Relaxed structures: MgNi2Al

Films of MgNi2Al with (110) faces were cut to different thicknesses. Each has the bulk's composition, and bare surfaces. The in-plane lattice was held at the bulk's, and all atoms relaxed.

The (110) surface of MgNi2Al (Fm-3m), 4.1 Å film, relaxed in r2SCAN:
8
Lattice="4.1406 0 0 0 5.8556 0 0 0 15.0683" pbc="T T F"
Mg 2.07 2.928 6.058
Al 2.07 0 6.507
Ni 0 1.253 6.781
Ni 0 4.603 6.781
Ni 2.07 1.675 8.287
Ni 2.07 4.18 8.287
Al 0 2.928 8.562
Mg 0 0 9.01

The (110) surface of MgNi2Al (Fm-3m), 4.1 Å film, relaxed in PBEsol:
8
Lattice="4.1367 0 0 0 5.8502 0 0 0 15.0683" pbc="T T F"
Mg 2.068 2.925 6.05
Al 2.068 0 6.514
Ni 0 1.25 6.788
Ni 0 4.6 6.788
Ni 2.068 1.675 8.281
Ni 2.068 4.175 8.281
Al 0 2.925 8.554
Mg 0 0 9.018

The (110) surface of MgNi2Al (Fm-3m), 6.2 Å film, relaxed in r2SCAN:
12
Lattice="4.1406 0 0 0 5.8556 0 0 0 17.1367" pbc="T T F"
Mg 2.07 2.928 6.167
Al 2.07 0 6.543
Ni 0 1.399 6.643
Ni 0 4.456 6.643
Mg 0 0 8.568
Ni 2.07 1.56 8.568
Al 0 2.928 8.568
Ni 2.07 4.296 8.568
Ni 0 1.399 10.494
Ni 0 4.456 10.494
Al 2.07 0 10.593
Mg 2.07 2.928 10.969

The (110) surface of MgNi2Al (Fm-3m), 6.2 Å film, relaxed in PBEsol:
12
Lattice="4.1367 0 0 0 5.8502 0 0 0 17.1367" pbc="T T F"
Mg 2.068 2.925 6.149
Al 2.068 0 6.555
Ni 0 1.403 6.643
Ni 0 4.447 6.643
Mg 0 0 8.568
Ni 2.068 1.568 8.568
Al 0 2.925 8.568
Ni 2.068 4.282 8.568
Ni 0 1.403 10.494
Ni 0 4.447 10.494
Al 2.068 0 10.582
Mg 2.068 2.925 10.987

The (110) surface of MgNi2Al (Fm-3m), 8.3 Å film, relaxed in r2SCAN:
16
Lattice="4.1406 0 0 0 5.8556 0 0 0 19.205" pbc="T T F"
Mg 2.07 2.928 6.186
Al 2.07 0 6.463
Ni 0 1.327 6.664
Ni 0 4.528 6.664
Ni 2.07 1.478 8.493
Al 0 2.928 8.516
Ni 2.07 4.378 8.493
Mg 0 0 8.697
Mg 2.07 2.928 10.508
Al 2.07 0 10.689
Ni 0 1.45 10.712
Ni 0 4.406 10.712
Ni 2.07 1.601 12.541
Ni 2.07 4.255 12.541
Al 0 2.928 12.742
Mg 0 0 13.019

The (110) surface of MgNi2Al (Fm-3m), 8.3 Å film, relaxed in PBEsol:
16
Lattice="4.1367 0 0 0 5.8502 0 0 0 19.205" pbc="T T F"
Mg 2.068 2.925 6.169
Al 2.068 0 6.467
Ni 0 1.328 6.67
Ni 0 4.522 6.67
Ni 2.068 1.485 8.476
Al 0 2.925 8.524
Ni 2.068 4.365 8.476
Mg 0 0 8.706
Mg 2.068 2.925 10.499
Al 2.068 0 10.681
Ni 0 1.44 10.729
Ni 0 4.41 10.729
Ni 2.068 1.597 12.535
Ni 2.068 4.253 12.535
Al 0 2.925 12.738
Mg 0 0 13.036

The (110) surface of MgNi2Al (Fm-3m), 10.3 Å film, relaxed in r2SCAN:
20
Lattice="4.1406 0 0 0 5.8556 0 0 0 21.2734" pbc="T T F"
Mg 2.07 2.928 6.202
Al 2.07 0 6.519
Ni 0 1.34 6.669
Ni 0 4.516 6.669
Ni 2.07 1.505 8.541
Al 0 2.928 8.518
Ni 2.07 4.35 8.541
Mg 0 0 8.682
Al 2.07 0 10.637
Ni 0 1.519 10.637
Mg 2.07 2.928 10.637
Ni 0 4.336 10.637
Mg 0 0 12.591
Ni 2.07 1.505 12.733
Ni 2.07 4.35 12.733
Al 0 2.928 12.755
Ni 0 1.34 14.604
Ni 0 4.516 14.604
Al 2.07 0 14.754
Mg 2.07 2.928 15.071

The (110) surface of MgNi2Al (Fm-3m), 10.3 Å film, relaxed in PBEsol:
20
Lattice="4.1367 0 0 0 5.8502 0 0 0 21.2734" pbc="T T F"
Mg 2.068 2.925 6.184
Al 2.068 0 6.526
Ni 0 1.341 6.672
Ni 0 4.509 6.672
Ni 2.068 1.511 8.53
Al 0 2.925 8.522
Ni 2.068 4.339 8.53
Mg 0 0 8.687
Al 2.068 0 10.637
Ni 0 1.521 10.637
Mg 2.068 2.925 10.637
Ni 0 4.329 10.637
Mg 0 0 12.587
Ni 2.068 1.511 12.743
Ni 2.068 4.339 12.743
Al 0 2.925 12.751
Ni 0 1.341 14.602
Ni 0 4.509 14.602
Al 2.068 0 14.747
Mg 2.068 2.925 15.089
